Relaxed structures: Mg2Ga

One point defect at a time was put into Mg2Ga: Mg vacancy (next to 6 Ga and 6 Mg); Mg vacancy (next to 4 Ga and 8 Mg); B interstitial. The perfect cell has 24 atoms. Its lattice was held, and the atoms relaxed.

Mg2Ga (R32), relaxed in r2SCAN:
{"group": "R32", "cell": {"a": 5.348, "c": 14.595}, "sites": [["Ga", "6c", 0, 0, 0.334], ["Mg", "3a", 0, 0, 0], ["Mg", "9e", 0, 0.6713, 0.5]]}

A neutral Mg vacancy (next to 6 Ga and 6 Mg) in Mg2Ga (R32), 24-atom cell, relaxed in r2SCAN:
{"group": "R32", "cell": {"a": 10.697, "c": 14.595}, "sites": [["Ga", "6c", 0, 0, 0.3033], ["Ga", "18f", 0.0458, 0.5549, 0.3355], ["Mg", "9d", 0, 0.4616, 0], ["Mg", "9e", 0, 0.1598, 0.5], ["Mg", "9e", 0, 0.667, 0.5], ["Mg", "18f", 0.0004, 0.1751, 0.8758]]}

A neutral Mg vacancy (next to 6 Ga and 6 Mg) in Mg2Ga (R32), 24-atom cell, relaxed in PBEsol:
{"group": "R32", "cell": {"a": 10.667, "c": 14.628}, "sites": [["Ga", "6c", 0, 0, 0.2987], ["Ga", "18f", 0.0451, 0.5548, 0.3351], ["Mg", "9d", 0, 0.4616, 0], ["Mg", "9e", 0, 0.1599, 0.5], ["Mg", "9e", 0, 0.6666, 0.5], ["Mg", "18f", 0.0007, 0.1744, 0.8768]]}

A neutral Mg vacancy (next to 4 Ga and 8 Mg) in Mg2Ga (R32), 24-atom cell, relaxed in r2SCAN:
23
Lattice="-5.3483 -3.0878 4.865 -5.3483 3.0878 -4.865 0 -6.1757 -4.865" pbc="T T T"
Ga -7.99 -4.652 -4.859
Ga -2.675 -4.583 -4.892
Ga -5.297 -3.165 -4.889
Ga -5.372 -0.024 -4.9
Mg -7.929 -1.699 -4.769
Mg -7.167 -6.173 -2.473
Mg -1.819 -6.192 -2.45
Mg -9.801 -4.601 -2.463
Mg -4.572 -1.604 -2.511
Mg -4.443 1.526 -2.473
Mg -4.443 -7.701 -2.392
Mg -4.572 -4.572 -2.354
Mg -1.82 -3.088 -2.432
Mg -9.801 -1.575 -2.402
Mg -7.167 -0.003 -2.392
Mg -1.819 0.016 -2.415
Mg -7.929 -4.477 -0.096
Ga -5.372 -6.152 0.035
Ga -5.297 -3.011 0.024
Ga -2.675 -1.593 0.027
Ga -7.99 -1.523 -0.006
Mg -5.279 0 0
Mg -0.021 0 0

A neutral Mg vacancy (next to 4 Ga and 8 Mg) in Mg2Ga (R32), 24-atom cell, relaxed in PBEsol:
23
Lattice="-5.3333 -3.0792 4.8759 -5.3333 3.0792 -4.8759 0 -6.1584 -4.8759" pbc="T T T"
Ga -7.966 -4.639 -4.872
Ga -2.665 -4.57 -4.902
Ga -5.283 -3.148 -4.901
Ga -5.359 -0.018 -4.91
Mg -7.908 -1.695 -4.774
Mg -1.813 -6.17 -2.458
Mg -7.145 -6.148 -2.479
Mg -9.768 -4.584 -2.47
Mg -4.565 -1.6 -2.517
Mg -4.432 1.524 -2.477
Mg -4.432 -7.682 -2.399
Mg -4.565 -4.558 -2.359
Mg -1.822 -3.079 -2.438
Mg -9.768 -1.575 -2.405
Mg -7.145 -0.01 -2.397
Mg -1.813 0.012 -2.418
Mg -7.908 -4.463 -0.102
Ga -5.359 -6.14 0.034
Ga -5.283 -3.01 0.025
Ga -2.665 -1.588 0.026
Ga -7.966 -1.52 -0.004
Mg -5.261 0 0
Mg -0.019 0 0

A neutral B interstitial in Mg2Ga (R32), 24-atom cell, relaxed in r2SCAN:
25
Lattice="-5.3483 -3.0878 4.865 -5.3483 3.0878 -4.865 0 -6.1757 -4.865" pbc="T T T"
Mg -7.053 -3.027 -7.338
Mg -4.421 -4.543 -7.177
B -5.723 -1.688 -5.787
Ga -7.977 -4.828 -5.087
Mg -3.332 -2.051 -5.037
Ga -2.738 -4.832 -4.879
Mg -8.024 -1.956 -4.766
Ga -5.316 0.21 -4.808
Ga -5.738 -3.457 -4.512
Mg -9.698 -4.423 -2.913
Mg -7.127 0.065 -2.616
Mg -4.386 -7.596 -2.384
Mg -7.088 -6.242 -2.362
Mg -4.426 -4.594 -2.435
Mg -9.74 -1.464 -2.412
Mg -4.456 -1.501 -2.43
Mg -1.724 -3.119 -2.294
Mg -7.018 -3.045 -1.756
Mg -0.191 0.022 -0.185
Ga -2.609 -1.362 -0.113
Ga -4.66 -2.995 0.026
Mg -5.465 -0.16 -0.004
Ga -5.722 -5.563 0.063
Ga -8.284 -1.29 0.082
Mg -7.037 -3.14 1.8

A neutral B interstitial in Mg2Ga (R32), 24-atom cell, relaxed in PBEsol:
25
Lattice="-5.3333 -3.0792 4.8759 -5.3333 3.0792 -4.8759 0 -6.1584 -4.8759" pbc="T T T"
Mg -7.031 -3.023 -7.337
Mg -4.406 -4.536 -7.199
B -5.694 -1.671 -5.804
Ga -7.98 -4.771 -5.068
Mg -3.29 -1.978 -5.045
Ga -2.727 -4.794 -4.875
Mg -7.947 -1.839 -4.774
Ga -5.351 0.228 -4.809
Ga -5.685 -3.441 -4.545
Mg -9.668 -4.431 -2.885
Mg -7.105 0.066 -2.556
Mg -4.382 -7.593 -2.415
Mg -7.08 -6.21 -2.395
Mg -4.414 -4.594 -2.427
Mg -9.731 -1.469 -2.43
Mg -4.444 -1.508 -2.434
Mg -1.717 -3.118 -2.337
Mg -7.015 -3.036 -1.832
Mg -0.183 0.056 -0.181
Ga -2.604 -1.407 -0.091
Ga -5.634 -5.712 0.028
Ga -4.745 -3.017 0.012
Mg -5.427 -0.143 -0.001
Ga -8.254 -1.304 0.066
Mg -7.044 -3.13 1.854
